Monoclinic CuIrI6 from first principles

CuIrI6 was modelled from CuIrCl6 (C2/m) by replacing Cl by I.

We optimised the atoms and lattice with plane-wave rev-vdW-DF2 in VASP, keeping the symmetry. We then ran the hybrid HSE06+D3(BJ) (VASP) and r2SCAN+D3(BJ) (VASP) on the result.

Computing times, on virtual CPUs of a shared AMD EPYC server
Method | k-points | One run
rev-vdW-DF2 (VASP) | 8×8×7 | not given
r2SCAN+D3(BJ) (VASP) | 8×8×7 | not given
HSE06+D3(BJ) (VASP) | 6×6×6 | not given
PBEsol+DMFT (w2dynamics) | 6×6×6 | 14 min on 8 CPUs
One run is the wall time to compute the 8-atom cell from scratch, at fixed geometry with those k-points, plus any analysis of its bands, orbitals and charges, which differs between methods. HSE06+D3(BJ) (VASP) takes its exact exchange from every second k-point along each axis. DMFT's k-points and times are for primitive cells, which can have fewer atoms, and one run covers its bands and all the iterations of its loop.

The formation energy's elemental references include the I2 molecule. HSE06+D3(BJ) tends to make a metal's bands too wide and its moments too large, so a GGA is often nearer to measurement. The density of states is a broadened average over interpolated bands, and can be 20% or more from the value at the Fermi level itself.

The crystal is monoclinic (C2/m). Its primitive cell in fractional coordinates:
a, b, c = 6.594, 6.594, 7.106 Å; α, β, γ = 102.71°, 102.71°, 114.75°
I 0.2809 0.2809 0.7292
I 0.7191 0.7191 0.2708
I 0.078 0.4042 0.248
I 0.922 0.5958 0.752
I 0.5958 0.922 0.752
I 0.4042 0.078 0.248
Cu 0 0 0
Ir 0.5 0.5 0.5

Property | Method and value
Formation energy (eV/atom) | rev-vdW-DF2 gives −0.386
Volume per atom (Å³) | rev-vdW-DF2 gives 32.02
Density of states at E_F (states/eV per atom) | rev-vdW-DF2 gives 0.79, HSE06+D3(BJ) gives 0.42, r2SCAN+D3(BJ) gives 0.72

It has no band gap in rev-vdW-DF2, and the states at the Fermi level are mainly I p. It has none in HSE06+D3(BJ) either. Dynamical mean-field theory (PBEsol+DMFT in w2dynamics; U = 9.4 eV and J = 0.98 eV on Cu d; a static U of 3 eV on I p) describes the paramagnet at 600 K. Such results depend on U and J, and some true Mott insulators stay metals. The paramagnet is a Fermi liquid. It has a mass enhancement of 1.0 and no large unscreened d moment.